Crystal record: BaSmMnO4 (Aem2)

The starting structure is that of SrLaVO4 (Aem2), with La replaced by Sm, V replaced by Mn, and Sr replaced by Ba.

Method
VASP relaxed the atoms and the lattice in PBE+U, with PBE PAW potentials (O, Mn_pv, Ba_sv_GW, Sm_3), a 520 eV cutoff, Gaussian smearing of 0.05 eV, U = 3.9 eV on Mn d and 4×5×5 k-points along the computed cell's own vectors. r2SCAN was run once at that geometry, with no U, from the same starting spins. The spins are collinear and spin–orbit coupling is left out, so no moment has an orbital part. An atom's moment is the part within a sphere round it, so the atoms' moments needn't add up to the cell's. In a test, such moments on V to Ni lay typically 0.2 to 0.4 μB from measured ordered moments. In a test, a search of spin orders like the one below ended with antiparallel spins for three in four known antiferromagnets, and with parallel ones for seven in eight ferromagnets.

Computing times, on virtual CPUs of a shared server
Method | k-points | Work | Runs | Total CPU time
PBE+U (VASP) | 4×5×5 | 1 cell of 14 atoms, relaxed | 10 | 5.5 h
r2SCAN (VASP) | 4×5×5 | 1 cell of 14 atoms, fixed geometry | 1 | 42 min
A total includes any relaxation, mostly from another method's geometry, and further runs for band edges, spin states, other properties or references, whose cells and meshes can differ.

The 4f electrons of Sm are frozen in the core, as in Sm³⁺, so no computed moment includes theirs. By Hund's rules the free ion has 0.71 μB, from spin and orbit together, and a crystal's field can lower that. In a metal, r2SCAN tends to overstate moments. The PBE+U formation energy is against the pure elements, each relaxed by the same method but with no U on Mn. It includes the fitted corrections of Wang et al. (2021) that the Materials Project uses: −0.687 eV for each O and −1.668 eV for each Mn. In a test on known compounds, such values lay typically 0.05 eV per atom from measured enthalpies, and over 0.18 in one case of ten. It doesn't show whether the crystal is stable against other compounds.

Results
Property | Method and value
Net spin moment of the 14-atom cell, without the 4f electrons of Sm | PBE+U gives 8.00 μB, r2SCAN gives 8.00 μB
Formation energy | PBE+U gives −2.952 eV/atom
Volume | PBE+U gives 14.49 Å³ per atom

In PBE+U the state given has parallel spins, and no gap or one of under 0.1 eV. Its spins started with sizes of 5 μB on Mn. The crystal was first relaxed from a start with parallel spins, and two other patterns of signs were then tried at that geometry. The first state is the one given. The nearest other had antiparallel spins that cancel, and lay 2 meV per atom of Mn above it. So small a difference leaves the true order open. The relaxation kept the symmetry of the atoms and their starting spins. Any distortions of under 0.02 Å were then averaged out.

Structure
The crystal is orthorhombic (Aem2). Its 14-atom cell in fractional coordinates:
a, b, c = 5.603, 7.132, 7.132 Å; α, β, γ = 45.37°, 90°, 90°
O 0.3128 0.8377 0.3377
O 0.6872 0.3377 0.8377
O 0.769 0.6889 0.1889
O 0.231 0.1889 0.6889
O 0.5 0.7473 0.7473
O 0 0.2231 0.2231
O 0.5 0.2473 0.2473
O 0 0.7231 0.7231
Mn 0.751 0.4932 0.9932
Mn 0.249 0.9932 0.4932
Ba 0.2491 0.6486 0.1486
Ba 0.7509 0.1486 0.6486
Sm 0.7263 0.8611 0.3611
Sm 0.2737 0.3611 0.8611

Spin moments in μB, without the 4f electrons of Sm, in the same order of atoms:
PBE+U: −0.01 −0.01 0.00 0.00 −0.04 −0.04 −0.04 −0.04 3.94 3.94 0.00 0.00 0.01 0.01
r2SCAN: 0.03 0.03 0.01 0.01 0.01 0.02 0.01 0.02 3.76 3.76 0.00 0.00 0.01 0.01